Magnetic moments of SmCoGe (Pnma)

The starting structure is Materials Project mp-20777.

Method
VASP relaxed the atoms and the lattice in PBE, with PBE PAW potentials (Co, Ge_d, Sm_3), a 520 eV cutoff, Gaussian smearing of 0.1 eV and 4×6×4 k-points along the computed cell's own vectors. The spins are collinear and spin–orbit coupling is left out, so no moment has an orbital part. An atom's moment is the part within a sphere round it, so the atoms' moments needn't add up to the cell's.

Computing times, on virtual CPUs of a shared Intel Xeon server
Method | k-points | Work | Runs | Total CPU time
PBE (VASP) | 4×6×4 | 1 cell of 12 atoms, relaxed | 6 | 5.4 h
A total includes any relaxation, mostly from another method's geometry, and further runs for band edges, spin states, other properties or references, whose cells and meshes can differ.

The 4f electrons of Sm are frozen in the core, as in Sm³⁺, so no computed moment includes theirs. By Hund's rules the free ion has 0.71 μB, from spin and orbit together, and a crystal's field can lower that. The PBE formation energy is against the pure elements, each relaxed by the same method, and has no fitted corrections. In a test on known compounds, such values lay typically 0.05 eV per atom from measured enthalpies, and over 0.18 in one case of ten. It doesn't show whether the crystal is stable against other compounds.

Structure
The crystal is orthorhombic (Pnma). Its 12-atom cell in extended XYZ format, in Å:
12
Lattice="7.187 0 0 0 4.3509 0 0 0 6.9748" pbc="T T T"
Co 2.573 1.088 6.51
Co 6.167 1.088 3.952
Co 1.02 3.263 3.023
Co 4.614 3.263 0.464
Ge 4.992 1.088 6.217
Ge 1.398 1.088 4.245
Ge 5.789 3.263 2.729
Ge 2.195 3.263 0.758
Sm 7.021 3.263 5.671
Sm 0.166 1.088 1.304
Sm 3.76 1.088 2.184
Sm 3.427 3.263 4.791

Spin moments in μB, without the 4f electrons of Sm, in the same order of atoms:
PBE: 0.00 0.00 0.00 0.00 0.00 0.00 0.00 0.00 0.00 0.00 0.00 0.00

Results
Property | Method and value
Net spin moment of the 12-atom cell, without the 4f electrons of Sm | PBE gives 0.00 μB
Formation energy | PBE gives −0.598 eV/atom
Volume | PBE gives 18.18 Å³ per atom

In PBE the state given has no atom with a moment of 0.1 μB or more, and no gap or one of under 0.1 eV. Its spins started with sizes of 2.5 μB on Co. The crystal was first relaxed from a start with parallel spins, and two other patterns of signs were then tried at that geometry. Both ended with much the same moments as the first. An order that wasn't tried may lie lower. The relaxation kept the symmetry of the atoms and their starting spins. Any distortions of under 0.02 Å were then averaged out.